Relaxed structures: SnGe4S4Se

One point defect at a time was put into SnGe4S4Se: S vacancy (site 4 of 4); Ge vacancy (site 1 of 4). The perfect cell has 30 atoms. Its lattice was held, and the atoms relaxed.

SnGe4S4Se (Cm), relaxed in r2SCAN+rVV10 (our DFT code):
{"group": "Cm", "cell": {"a": 6.624, "b": 3.825, "c": 17.327, "beta": 97.32}, "sites": [["Ge", "2a", 0.1018, 0.5, 0.808], ["Ge", "2a", 0.2048, 0, 0.6173], ["Ge", "2a", 0.3088, 0.5, 0.4281], ["Ge", "2a", 0.4988, 0.5, 0.9984], ["S", "2a", 0.0011, 0.5, 0.5006], ["S", "2a", 0.1907, 0.5, 0.0709], ["S", "2a", 0.2937, 0, 0.8807], ["S", "2a", 0.397, 0.5, 0.6899], ["Se", "2a", 0.1034, 0, 0.3066], ["Sn", "2a", 0.4034, 0, 0.2099]]}

SnGe4S4Se (Cm), relaxed in rVV10 (our DFT code):
{"group": "Cm", "cell": {"a": 6.809, "b": 3.931, "c": 17.444, "beta": 97.48}, "sites": [["Ge", "2a", 0.0012, 0, 0.9999], ["Ge", "2a", 0.1918, 0, 0.5737], ["Ge", "2a", 0.2954, 0.5, 0.3829], ["Ge", "2a", 0.3983, 0, 0.1912], ["S", "2a", 0.1022, 0, 0.3091], ["S", "2a", 0.2052, 0.5, 0.1174], ["S", "2a", 0.3082, 0, 0.9258], ["S", "2a", 0.499, 0, 0.5002], ["Se", "2a", 0.3975, 0.5, 0.6959], ["Sn", "2a", 0.0977, 0.5, 0.7935]]}

SnGe4S4Se (Cm), relaxed in LDA (CP2K):
{"group": "Cm", "cell": {"a": 6.581, "b": 3.8, "c": 16.275, "beta": 97.75}, "sites": [["Ge", "2a", 0.0036, 0, 0.0052], ["Ge", "2a", 0.1917, 0, 0.5755], ["Ge", "2a", 0.2964, 0.5, 0.3862], ["Ge", "2a", 0.4, 0, 0.1956], ["S", "2a", 0.1007, 0, 0.3055], ["S", "2a", 0.2044, 0.5, 0.1152], ["S", "2a", 0.3082, 0, 0.9246], ["S", "2a", 0.4966, 0, 0.4948], ["Se", "2a", 0.3958, 0.5, 0.6904], ["Sn", "2a", 0.0992, 0.5, 0.7965]]}

A neutral S vacancy (site 4 of 4) in SnGe4S4Se (Cm), 30-atom cell, relaxed in r2SCAN+rVV10 (our DFT code):
29
Lattice="-5.7369 -3.3122 0 0 -6.6244 0 1.9123 1.1041 17.1858" pbc="T T T"
S -1.929 -5.53 1.098
S -3.842 -2.218 1.098
Sn -4.051 -4.547 3.632
Sn -0.001 -4.118 3.567
Sn -1.654 -1.254 3.567
Se -3.871 -6.641 5.415
Se -1.873 -3.289 5.424
Se -0.038 -0.032 5.415
Ge -0.054 -2.239 7.028
Ge -3.838 -8.732 7.367
Ge -1.832 -5.582 7.367
S -1.996 -7.685 8.626
S -0.004 -4.51 8.626
S -3.77 -4.385 8.885
Ge -3.804 -6.464 10.447
Ge -2.021 -3.375 10.43
Ge 0.149 -0.063 10.447
S -2.057 -5.431 11.859
S -3.82 -2.378 11.859
S 0.182 -2.103 11.913
Ge -3.81 -4.408 13.261
Ge -0.003 -4.414 13.99
Ge -1.912 -1.107 13.99
S -3.832 -7.113 15.372
S -0.427 -6.386 15.372
S -1.493 -3.07 15.374
Ge -1.889 -5.549 17.129
Ge 1.899 -5.485 17.129
Ge -0.044 -2.233 17.142

A neutral S vacancy (site 4 of 4) in SnGe4S4Se (Cm), 30-atom cell, relaxed in rVV10 (our DFT code):
29
Lattice="-5.8967 -3.4045 0 0 -6.8089 0 1.9656 1.1348 17.296" pbc="T T T"
S -1.979 -5.68 1.201
S -3.943 -2.278 1.201
Sn 0 -4.267 3.506
Sn -1.729 -1.271 3.506
Sn -4.148 -4.664 3.553
Se -3.965 -6.821 5.384
Se -1.937 -3.388 5.384
Se -0.028 -0.023 5.384
Ge -0.05 -2.299 7.011
Ge -3.942 -8.977 7.416
Ge -1.883 -5.735 7.416
S -2.047 -7.893 8.719
S 0.003 -4.635 8.719
S -3.877 -4.508 8.941
Ge -3.909 -6.669 10.548
Ge -2.076 -3.468 10.54
Ge 0.132 -0.051 10.548
S -2.106 -5.592 12.015
S -3.93 -2.432 12.015
S 0.164 -2.175 12.067
Ge -3.939 -4.544 13.462
Ge 0.002 -4.531 14.04
Ge -1.958 -1.137 14.04
S -3.936 -7.179 15.453
S -0.323 -6.628 15.453
S -1.646 -3.22 15.453
Ge -1.874 -5.737 17.22
Ge 1.957 -5.563 17.22
Ge -0.103 -2.329 17.228

A neutral Ge vacancy (site 1 of 4) in SnGe4S4Se (Cm), 30-atom cell, relaxed in r2SCAN+rVV10 (our DFT code):
29
Lattice="-5.7369 -3.3122 0 0 -6.6244 0 1.9123 1.1041 17.1858" pbc="T T T"
Ge -3.818 -6.622 0.119
Ge 0.005 -6.62 0.119
S 0.095 -2.153 1.349
S -3.921 -8.77 1.4
S -1.907 -5.635 1.4
Sn -3.783 -4.392 3.472
Sn -0.028 -4.4 3.461
Sn -1.912 -1.137 3.461
Se -3.829 -6.622 5.021
Se -0.001 -0.005 5.021
Se -1.897 -3.303 5.134
Ge -1.916 -5.52 7.313
Ge -3.827 -2.212 7.313
S -2.234 -7.555 8.623
S -0.011 -4.782 8.623
S -3.518 -4.239 8.623
Ge -3.745 -6.675 10.39
Ge -0.004 -6.531 10.39
Ge -2.005 -3.365 10.396
S -3.837 -8.835 11.61
S -1.921 -5.53 11.61
S 0.002 -2.207 12.491
Ge -4.01 -4.523 13.963
Ge 0.001 -4.193 13.966
Ge -1.719 -1.215 13.966
S -3.969 -6.533 15.392
S -1.765 -3.227 15.392
S 0.007 -0.17 15.392
Ge 0.013 -2.2 16.993

A neutral Ge vacancy (site 1 of 4) in SnGe4S4Se (Cm), 30-atom cell, relaxed in rVV10 (our DFT code):
29
Lattice="-5.8967 -3.4045 0 0 -6.8089 0 1.9656 1.1348 17.296" pbc="T T T"
Ge -5.884 -10.203 0.052
Ge -3.916 -6.803 0.052
S -4.009 -9.021 1.349
S -1.954 -5.77 1.349
S 0.075 -2.226 1.29
Sn -3.884 -4.512 3.518
Sn -0.023 -4.525 3.511
Sn -1.965 -1.162 3.511
Se -3.932 -6.806 5.104
Se 0.002 -0.002 5.104
Se -1.95 -3.395 5.208
Ge -1.972 -5.674 7.428
Ge -3.934 -2.275 7.428
S -2.234 -7.804 8.749
S -0.013 -4.841 8.749
S -3.689 -4.399 8.743
Ge -3.828 -6.867 10.539
Ge 0.001 -6.691 10.539
Ge -2.078 -3.469 10.542
S -3.943 -9.08 11.84
S -1.972 -5.684 11.84
S -0.015 -2.278 12.396
Ge -4.097 -4.635 13.961
Ge -0.007 -4.335 13.963
Ge -1.792 -1.243 13.963
S -4.05 -6.738 15.382
S -1.866 -3.347 15.379
S 0.002 -0.138 15.382
Ge 0.029 -2.253 17.087

A neutral Ge vacancy (site 1 of 4) in SnGe4S4Se (Cm), 30-atom cell, relaxed in LDA (CP2K):
29
Lattice="-5.6994 -3.2906 0 0 -6.5811 0 1.8998 1.0969 16.1268" pbc="T T T"
S 0.026 -2.179 1.182
S -3.837 -8.745 1.259
S -1.893 -5.532 1.259
Sn -3.763 -4.366 3.289
Sn -0.011 -4.384 3.275
Sn -1.902 -1.108 3.275
Se -3.789 -6.585 4.879
Se 0.002 -6.57 4.879
Se -1.902 -3.292 4.943
Ge -1.905 -5.483 6.902
Ge -3.801 -2.199 6.902
S -2.074 -7.588 8.214
S -0.009 -4.583 8.214
S -3.664 -4.309 8.191
Ge -3.738 -6.604 9.835
Ge 0.011 -6.516 9.835
Ge -1.964 -3.328 9.836
S -3.808 -8.778 11.18
S -1.907 -5.49 11.18
S -0.021 -2.206 11.392
Ge -3.862 -4.424 12.949
Ge 0.001 -4.28 12.931
Ge -1.806 -1.15 12.931
S -3.845 -6.554 14.305
S -1.878 -3.278 14.304
S 0.001 -0.053 14.305
Ge 0.028 -2.177 15.968
Ge -1.894 -5.477 16.054
Ge -3.79 -2.193 16.054
